Relaxed structures: W4Cr5

One point defect at a time was put into W4Cr5: Cr vacancy (14-fold site); W vacancy; O interstitial. The perfect cell has 27 atoms. Its lattice was held, and the atoms relaxed.

W4Cr5 (I4/mmm), relaxed in PBEsol:
{"group": "I4/mmm", "cell": {"a": 8.943, "c": 3.002}, "sites": [["Cr", "2a", 0, 0, 0], ["Cr", "8h", 0.1634, 0.1634, 0.5], ["W", "8i", 0, 0.3231, 0]]}

A neutral Cr vacancy (14-fold site) in W4Cr5 (I4/mmm), 27-atom cell, relaxed in r2SCAN:
{"group": "Fmm2", "cell": {"a": 9.046, "b": 12.713, "c": 12.713}, "sites": [["Cr", "4a", 0, 0, 0.3306], ["Cr", "4a", 0, 0, 0.6663], ["Cr", "8c", 0, 0.162, 0.1673], ["Cr", "8d", 0.1636, 0, 0.5033], ["Cr", "8d", 0.1696, 0, 0.1698], ["Cr", "8d", 0.1709, 0, 0.8245], ["Cr", "16e", 0.1679, 0.1656, 0.6652], ["W", "8c", 0, 0.1609, 0.8277], ["W", "8c", 0, 0.1643, 0.5058], ["W", "16e", 0.1646, 0.1566, 0.0056], ["W", "16e", 0.1668, 0.1623, 0.33]]}

A neutral Cr vacancy (14-fold site) in W4Cr5 (I4/mmm), 27-atom cell, relaxed in PBEsol:
{"group": "Fmm2", "cell": {"a": 9.005, "b": 12.647, "c": 12.647}, "sites": [["Cr", "4a", 0, 0, 0.3304], ["Cr", "4a", 0, 0, 0.6663], ["Cr", "8c", 0, 0.1622, 0.1671], ["Cr", "8d", 0.1637, 0, 0.5034], ["Cr", "8d", 0.1687, 0, 0.1694], ["Cr", "8d", 0.1704, 0, 0.8248], ["Cr", "16e", 0.1678, 0.1652, 0.6654], ["W", "8c", 0, 0.1609, 0.828], ["W", "8c", 0, 0.1642, 0.5057], ["W", "16e", 0.165, 0.1571, 0.0056], ["W", "16e", 0.1669, 0.1622, 0.3298]]}

A neutral W vacancy in W4Cr5 (I4/mmm), 27-atom cell, relaxed in r2SCAN:
{"group": "Imm2", "cell": {"a": 8.99, "b": 9.046, "c": 8.99}, "sites": [["Cr", "2b", 0, 0.5, 0.9919], ["Cr", "4c", 0.1641, 0, 0.1651], ["Cr", "4c", 0.1643, 0, 0.8369], ["Cr", "4d", 0, 0.1685, 0.9986], ["Cr", "8e", 0.1632, 0.3338, 0.8366], ["Cr", "8e", 0.165, 0.3318, 0.1637], ["W", "2b", 0, 0.5, 0.3202], ["W", "4c", 0.1781, 0, 0.4989], ["W", "4d", 0, 0.168, 0.3242], ["W", "4d", 0, 0.1691, 0.6763], ["W", "8e", 0.1756, 0.3362, 0.5026]]}

A neutral W vacancy in W4Cr5 (I4/mmm), 27-atom cell, relaxed in PBEsol:
{"group": "Imm2", "cell": {"a": 8.943, "b": 9.005, "c": 8.943}, "sites": [["Cr", "2a", 0, 0, 0.9919], ["Cr", "4c", 0.164, 0.5, 0.8371], ["Cr", "4c", 0.1643, 0.5, 0.1649], ["Cr", "4d", 0, 0.3314, 0.9987], ["Cr", "8e", 0.1628, 0.1656, 0.8363], ["Cr", "8e", 0.1648, 0.1682, 0.1635], ["W", "2a", 0, 0, 0.3209], ["W", "4c", 0.178, 0.5, 0.499], ["W", "4d", 0, 0.3308, 0.6763], ["W", "4d", 0, 0.332, 0.3243], ["W", "8e", 0.1753, 0.1637, 0.5028]]}

A neutral O interstitial in W4Cr5 (I4/mmm), 27-atom cell, relaxed in r2SCAN:
{"group": "I-4m2", "cell": {"a": 8.99, "c": 9.046}, "sites": [["Cr", "2a", 0, 0, 0], ["Cr", "4e", 0, 0, 0.3298], ["Cr", "8g", 0.1628, 0.1628, 0.5], ["Cr", "16j", 0.1626, 0.1657, 0.8359], ["O", "2c", 0, 0.5, 0.25], ["W", "8i", 0, 0.3016, 0.3363], ["W", "8i", 0, 0.3217, 0.9976], ["W", "8i", 0, 0.3242, 0.6658]]}

A neutral O interstitial in W4Cr5 (I4/mmm), 27-atom cell, relaxed in PBEsol:
{"group": "I-4m2", "cell": {"a": 8.943, "c": 9.005}, "sites": [["Cr", "2a", 0, 0, 0], ["Cr", "4e", 0, 0, 0.3295], ["Cr", "8g", 0.1625, 0.1625, 0.5], ["Cr", "16j", 0.1625, 0.1659, 0.8363], ["O", "2c", 0, 0.5, 0.25], ["W", "8i", 0, 0.3013, 0.3366], ["W", "8i", 0, 0.3222, 0.9982], ["W", "8i", 0, 0.3239, 0.666]]}
